Relaxed structures: Ti5Rh4Pt

Films of Ti5Rh4Pt with (101) faces were cut to different thicknesses. Each has the bulk's composition, and bare surfaces. Indices refer to the conventional cell of the ordered crystal (P4/mmm). On the tetragonal axes of the simpler crystal in which Rh and Pt aren't told apart, (101) is of the type {501}. The in-plane lattice was held at the bulk's, and all atoms relaxed.

The (101) surface of Ti5Rh4Pt (P4/mmm), 5.7 Å film, relaxed in r2SCAN:
20
Lattice="17.6059 0 0 0 2.927 0 0 0 18.1379" pbc="T T F"
Rh 1.274 1.463 6.617
Ti 10.66 0 6.798
Rh 4.837 1.463 6.912
Ti 13.54 0 7.223
Ti 2.922 0 7.817
Ti 17.12 0 7.793
Pt 8.794 1.463 7.848
Ti 6.464 0 8.187
Rh 11.779 1.463 8.537
Rh 14.953 1.463 8.71
Rh 1.225 1.463 9.428
Rh 4.399 1.463 9.601
Ti 9.714 0 9.951
Ti 13.256 0 10.321
Ti 16.664 0 10.345
Pt 7.384 1.463 10.289
Ti 2.638 0 10.915
Rh 11.341 1.463 11.226
Ti 5.518 0 11.34
Rh 14.904 1.463 11.521

The (101) surface of Ti5Rh4Pt (P4/mmm), 5.7 Å film, relaxed in PBEsol:
20
Lattice="17.6107 0 0 0 2.8957 0 0 0 18.1379" pbc="T T F"
Rh 1.239 1.448 6.618
Ti 10.677 0 6.832
Rh 4.824 1.448 6.926
Ti 13.552 0 7.275
Ti 2.91 0 7.814
Ti 17.098 0 7.766
Pt 8.798 1.448 7.862
Ti 6.472 0 8.182
Rh 11.78 1.448 8.561
Rh 14.997 1.448 8.749
Rh 1.185 1.448 9.389
Rh 4.402 1.448 9.577
Ti 9.71 0 9.956
Ti 13.273 0 10.324
Pt 7.385 1.448 10.276
Ti 16.695 0 10.372
Ti 2.63 0 10.863
Rh 11.359 1.448 11.212
Ti 5.505 0 11.306
Rh 14.943 1.448 11.52

The (101) surface of Ti5Rh4Pt (P4/mmm), 8.6 Å film, relaxed in r2SCAN:
30
Lattice="17.6059 0 0 0 2.927 0 0 0 20.9943" pbc="T T F"
Rh 1.395 1.463 6.721
Ti 10.248 0 6.765
Ti 13.836 0 6.94
Rh 4.999 1.463 7.259
Pt 8.283 1.463 7.669
Ti 17.222 0 7.92
Ti 3.012 0 7.982
Rh 12.059 1.463 8.028
Rh 15.017 1.463 8.59
Ti 6.234 0 8.861
Ti 9.921 0 9.256
Rh 1.222 1.463 9.462
Ti 13.226 0 9.891
Rh 4.23 1.463 9.95
Ti 16.654 0 10.497
Pt 7.851 1.463 10.497
Rh 11.472 1.463 11.044
Ti 2.476 0 11.103
Rh 14.48 1.463 11.532
Ti 5.781 0 11.738
Ti 9.467 0 12.133
Rh 0.685 1.463 12.405
Ti 12.69 0 13.012
Rh 3.643 1.463 12.966
Ti 16.085 0 13.075
Pt 7.419 1.463 13.325
Rh 10.702 1.463 13.735
Ti 1.866 0 14.055
Ti 5.454 0 14.229
Rh 14.307 1.463 14.273

The (101) surface of Ti5Rh4Pt (P4/mmm), 8.6 Å film, relaxed in PBEsol:
30
Lattice="17.6107 0 0 0 2.8957 0 0 0 20.9943" pbc="T T F"
Rh 1.381 1.448 6.698
Ti 10.305 0 6.772
Ti 13.825 0 7.021
Rh 5.008 1.448 7.235
Pt 8.326 1.448 7.693
Ti 3.017 0 7.949
Ti 17.211 0 7.882
Rh 12.028 1.448 8.127
Rh 15.051 1.448 8.686
Ti 6.257 0 8.828
Ti 9.94 0 9.31
Rh 1.211 1.448 9.406
Ti 13.238 0 9.945
Rh 4.236 1.448 9.896
Ti 16.658 0 10.497
Pt 7.853 1.448 10.497
Ti 2.468 0 11.049
Rh 11.47 1.448 11.099
Rh 14.495 1.448 11.588
Ti 5.766 0 11.684
Ti 9.449 0 12.166
Rh 0.655 1.448 12.308
Rh 3.678 1.448 12.867
Ti 12.689 0 13.045
Ti 16.106 0 13.113
Pt 7.38 1.448 13.302
Rh 10.698 1.448 13.76
Ti 1.881 0 13.973
Ti 5.401 0 14.222
Rh 14.325 1.448 14.296
